Relaxed structures: Ag2CuTiS4

One point defect at a time was put into Ag2CuTiS4: Ti vacancy; Ag vacancy. The perfect cell has 40 atoms. Its lattice was held, and the atoms relaxed.

Ag2CuTiS4 (I-42m), relaxed in r2SCAN:
{"group": "I-42m", "cell": {"a": 5.457, "c": 11.374}, "sites": [["Ag", "4d", 0, 0.5, 0.25], ["Cu", "2a", 0, 0, 0], ["S", "8i", 0.2493, 0.2493, 0.6075], ["Ti", "2b", 0, 0, 0.5]]}

Ag2CuTiS4 (I-42m), relaxed in PBEsol:
{"group": "I-42m", "cell": {"a": 5.415, "c": 11.124}, "sites": [["Ag", "4d", 0, 0.5, 0.25], ["Cu", "2a", 0, 0, 0], ["S", "8i", 0.249, 0.249, 0.109], ["Ti", "2b", 0, 0, 0.5]]}

Ag2CuTiS4 (I-42m), relaxed in r2SCAN+D3(BJ)-ATM:
{"group": "I-42m", "cell": {"a": 5.438, "c": 11.303}, "sites": [["Ag", "4d", 0, 0.5, 0.25], ["Cu", "2a", 0, 0, 0], ["S", "8i", 0.2497, 0.2497, 0.6077], ["Ti", "2b", 0, 0, 0.5]]}

A neutral Ti vacancy in Ag2CuTiS4 (I-42m), 40-atom cell, relaxed in r2SCAN:
{"group": "I-4", "cell": {"a": 12.202, "c": 11.374}, "sites": [["Ag", "2c", 0, 0.5, 0.25], ["Ag", "2d", 0, 0.5, 0.75], ["Ag", "8g", 0.0665, 0.793, 0.7393], ["Ag", "8g", 0.1191, 0.8215, 0.2599], ["Cu", "2a", 0, 0, 0], ["Cu", "8g", 0.0972, 0.2865, 0.4994], ["S", "8g", 0.0448, 0.1303, 0.579], ["S", "8g", 0.0505, 0.1503, 0.1135], ["S", "8g", 0.0548, 0.6566, 0.3862], ["S", "8g", 0.0565, 0.6487, 0.8982], ["S", "8g", 0.2405, 0.7477, 0.616], ["Ti", "8g", 0.0973, 0.2983, 0.0026]]}

A neutral Ti vacancy in Ag2CuTiS4 (I-42m), 40-atom cell, relaxed in PBEsol:
{"group": "I-4", "cell": {"a": 12.108, "c": 11.124}, "sites": [["Ag", "2c", 0, 0.5, 0.25], ["Ag", "2d", 0, 0.5, 0.75], ["Ag", "8g", 0.0641, 0.7933, 0.7412], ["Ag", "8g", 0.1216, 0.8221, 0.2585], ["Cu", "2a", 0, 0, 0], ["Cu", "8g", 0.0957, 0.2841, 0.5002], ["S", "8g", 0.043, 0.1252, 0.5786], ["S", "8g", 0.0496, 0.1491, 0.1162], ["S", "8g", 0.0549, 0.658, 0.3849], ["S", "8g", 0.0586, 0.6476, 0.8977], ["S", "8g", 0.2382, 0.7507, 0.6173], ["Ti", "8g", 0.0971, 0.2976, 0.0018]]}

A neutral Ti vacancy in Ag2CuTiS4 (I-42m), 40-atom cell, relaxed in r2SCAN+D3(BJ)-ATM:
{"group": "I-4", "cell": {"a": 12.159, "c": 11.303}, "sites": [["Ag", "2c", 0, 0.5, 0.25], ["Ag", "2d", 0, 0.5, 0.75], ["Ag", "8g", 0.0647, 0.7924, 0.7391], ["Ag", "8g", 0.1201, 0.8227, 0.2602], ["Cu", "2a", 0, 0, 0], ["Cu", "8g", 0.097, 0.2851, 0.4989], ["S", "8g", 0.0438, 0.1279, 0.577], ["S", "8g", 0.0506, 0.1499, 0.1146], ["S", "8g", 0.0549, 0.6574, 0.3853], ["S", "8g", 0.0576, 0.6483, 0.8988], ["S", "8g", 0.2395, 0.7477, 0.6168], ["Ti", "8g", 0.0969, 0.2983, 0.0031]]}

A neutral Ag vacancy in Ag2CuTiS4 (I-42m), 40-atom cell, relaxed in r2SCAN:
{"group": "I-4", "cell": {"a": 12.202, "c": 11.374}, "sites": [["Ag", "2a", 0, 0, 0], ["Ag", "8g", 0.0964, 0.2888, 0.502], ["Ag", "8g", 0.0993, 0.3031, 0.9988], ["Cu", "2d", 0, 0.5, 0.75], ["Cu", "8g", 0.0998, 0.8031, 0.2509], ["S", "8g", 0.0448, 0.1446, 0.6458], ["S", "8g", 0.0489, 0.6507, 0.3563], ["S", "8g", 0.0511, 0.1513, 0.1407], ["S", "8g", 0.054, 0.6477, 0.8603], ["S", "8g", 0.2496, 0.7499, 0.1419], ["Ti", "2c", 0, 0.5, 0.25], ["Ti", "8g", 0.1003, 0.7991, 0.7513]]}

A neutral Ag vacancy in Ag2CuTiS4 (I-42m), 40-atom cell, relaxed in PBEsol:
{"group": "I-4", "cell": {"a": 12.108, "c": 11.124}, "sites": [["Ag", "2a", 0, 0, 0], ["Ag", "8g", 0.0957, 0.2878, 0.5026], ["Ag", "8g", 0.0998, 0.3037, 0.9983], ["Cu", "2d", 0, 0.5, 0.75], ["Cu", "8g", 0.0991, 0.8031, 0.2505], ["S", "8g", 0.045, 0.1421, 0.6443], ["S", "8g", 0.0491, 0.6518, 0.3576], ["S", "8g", 0.0509, 0.1519, 0.1389], ["S", "8g", 0.0542, 0.6464, 0.8622], ["S", "8g", 0.2482, 0.7497, 0.1404], ["Ti", "2c", 0, 0.5, 0.25], ["Ti", "8g", 0.1003, 0.7986, 0.7511]]}

A neutral Ag vacancy in Ag2CuTiS4 (I-42m), 40-atom cell, relaxed in r2SCAN+D3(BJ)-ATM:
{"group": "I-4", "cell": {"a": 12.159, "c": 11.303}, "sites": [["Ag", "2a", 0, 0, 0], ["Ag", "8g", 0.0972, 0.2877, 0.5023], ["Ag", "8g", 0.0991, 0.3039, 0.9985], ["Cu", "2d", 0, 0.5, 0.75], ["Cu", "8g", 0.0989, 0.804, 0.2521], ["S", "8g", 0.0436, 0.142, 0.6435], ["S", "8g", 0.0484, 0.6511, 0.3568], ["S", "8g", 0.0514, 0.1516, 0.1403], ["S", "8g", 0.0545, 0.6477, 0.8601], ["S", "8g", 0.2484, 0.7508, 0.1422], ["Ti", "2c", 0, 0.5, 0.25], ["Ti", "8g", 0.1006, 0.7992, 0.7503]]}
